Relaxed structures: YCu3Ga2

One point defect at a time was put into YCu3Ga2: Cu vacancy (12-fold site); Cu vacancy (7-fold site). The perfect cell has 36 atoms. Its lattice was held, and the atoms relaxed.

YCu3Ga2 (P63/mmc), relaxed in r2SCAN+SOC:
{"group": "P6_3/mmc", "cell": {"a": 4.096, "c": 13.243}, "sites": [["Cu", "2a", 0, 0, 0], ["Cu", "4f", "1/3", "2/3", 0.0824], ["Ga", "4f", "1/3", "2/3", 0.6068], ["Y", "2b", 0, 0, 0.25]]}

A neutral Cu vacancy (12-fold site) in YCu3Ga2 (P63/mmc), 36-atom cell, relaxed in r2SCAN:
{"group": "P-31m", "cell": {"a": 7.095, "c": 13.245}, "sites": [["Cu", "1b", 0, 0, 0.5], ["Cu", "2c", "1/3", "2/3", 0], ["Cu", "2d", "1/3", "2/3", 0.5], ["Cu", "6k", 0, 0.3266, 0.0786], ["Cu", "6k", 0, 0.3341, 0.4167], ["Ga", "6k", 0, 0.3322, 0.6062], ["Ga", "6k", 0, 0.3391, 0.8921], ["Y", "2e", 0, 0, 0.2485], ["Y", "4h", "1/3", "2/3", 0.2502]]}

A neutral Cu vacancy (12-fold site) in YCu3Ga2 (P63/mmc), 36-atom cell, relaxed in PBEsol:
{"group": "P-31m", "cell": {"a": 7.069, "c": 13.053}, "sites": [["Cu", "1b", 0, 0, 0.5], ["Cu", "2c", "1/3", "2/3", 0], ["Cu", "2d", "1/3", "2/3", 0.5], ["Cu", "6k", 0, 0.3258, 0.0791], ["Cu", "6k", 0, 0.334, 0.4155], ["Ga", "6k", 0, 0.3322, 0.6076], ["Ga", "6k", 0, 0.3396, 0.8903], ["Y", "2e", 0, 0, 0.2484], ["Y", "4h", "1/3", "2/3", 0.2502]]}

A neutral Cu vacancy (12-fold site) in YCu3Ga2 (P63/mmc), 36-atom cell, relaxed in r2SCAN+SOC:
{"group": "P-31m", "cell": {"a": 7.094, "c": 13.243}, "sites": [["Cu", "1b", 0, 0, 0.5], ["Cu", "2c", "1/3", "2/3", 0], ["Cu", "2d", "1/3", "2/3", 0.5], ["Cu", "6k", 0, 0.3266, 0.0786], ["Cu", "6k", 0, 0.334, 0.4168], ["Ga", "6k", 0, 0.3322, 0.6063], ["Ga", "6k", 0, 0.3391, 0.8921], ["Y", "2e", 0, 0, 0.2485], ["Y", "4h", "1/3", "2/3", 0.2502]]}

A neutral Cu vacancy (7-fold site) in YCu3Ga2 (P63/mmc), 36-atom cell, relaxed in r2SCAN:
{"group": "P31m", "cell": {"a": 7.095, "c": 13.245}, "sites": [["Cu", "1a", 0, 0, 0.5818], ["Cu", "2b", "1/3", "2/3", 0.5833], ["Cu", "2b", "1/3", "2/3", 0.9184], ["Cu", "3c", 0, 0.3327, 0.4994], ["Cu", "3c", 0, 0.3346, 0.9989], ["Cu", "3c", 0, 0.6633, 0.085], ["Cu", "3c", 0, 0.6651, 0.4177], ["Ga", "1a", 0, 0, 0.083], ["Ga", "1a", 0, 0, 0.3934], ["Ga", "2b", "1/3", "2/3", 0.109], ["Ga", "2b", "1/3", "2/3", 0.392], ["Ga", "3c", 0, 0.671, 0.6069], ["Ga", "3c", 0, 0.6976, 0.8999], ["Y", "3c", 0, 0.325, 0.2476], ["Y", "3c", 0, 0.3495, 0.7513]]}

A neutral Cu vacancy (7-fold site) in YCu3Ga2 (P63/mmc), 36-atom cell, relaxed in PBEsol:
{"group": "P31m", "cell": {"a": 7.069, "c": 13.053}, "sites": [["Cu", "1a", 0, 0, 0.4141], ["Cu", "2b", "1/3", "2/3", 0.0827], ["Cu", "2b", "1/3", "2/3", 0.4171], ["Cu", "3c", 0, 0.336, 0.5837], ["Cu", "3c", 0, 0.3371, 0.9139], ["Cu", "3c", 0, 0.6648, 0.0005], ["Cu", "3c", 0, 0.6684, 0.5006], ["Ga", "1a", 0, 0, 0.6051], ["Ga", "1a", 0, 0, 0.9167], ["Ga", "2b", "1/3", "2/3", 0.6111], ["Ga", "2b", "1/3", "2/3", 0.8892], ["Ga", "3c", 0, 0.2989, 0.1014], ["Ga", "3c", 0, 0.3292, 0.392], ["Y", "3c", 0, 0.6491, 0.2487], ["Y", "3c", 0, 0.6779, 0.7525]]}

A neutral Cu vacancy (7-fold site) in YCu3Ga2 (P63/mmc), 36-atom cell, relaxed in r2SCAN+SOC:
{"group": "P31m", "cell": {"a": 7.094, "c": 13.243}, "sites": [["Cu", "1a", 0, 0, 0.4182], ["Cu", "2b", "1/3", "2/3", 0.0816], ["Cu", "2b", "1/3", "2/3", 0.4167], ["Cu", "3c", 0, 0.3349, 0.5823], ["Cu", "3c", 0, 0.3367, 0.915], ["Cu", "3c", 0, 0.6654, 0.0011], ["Cu", "3c", 0, 0.6673, 0.5006], ["Ga", "1a", 0, 0, 0.6065], ["Ga", "1a", 0, 0, 0.9171], ["Ga", "2b", "1/3", "2/3", 0.6081], ["Ga", "2b", "1/3", "2/3", 0.891], ["Ga", "3c", 0, 0.3024, 0.1001], ["Ga", "3c", 0, 0.329, 0.3931], ["Y", "3c", 0, 0.6505, 0.2487], ["Y", "3c", 0, 0.675, 0.7524]]}
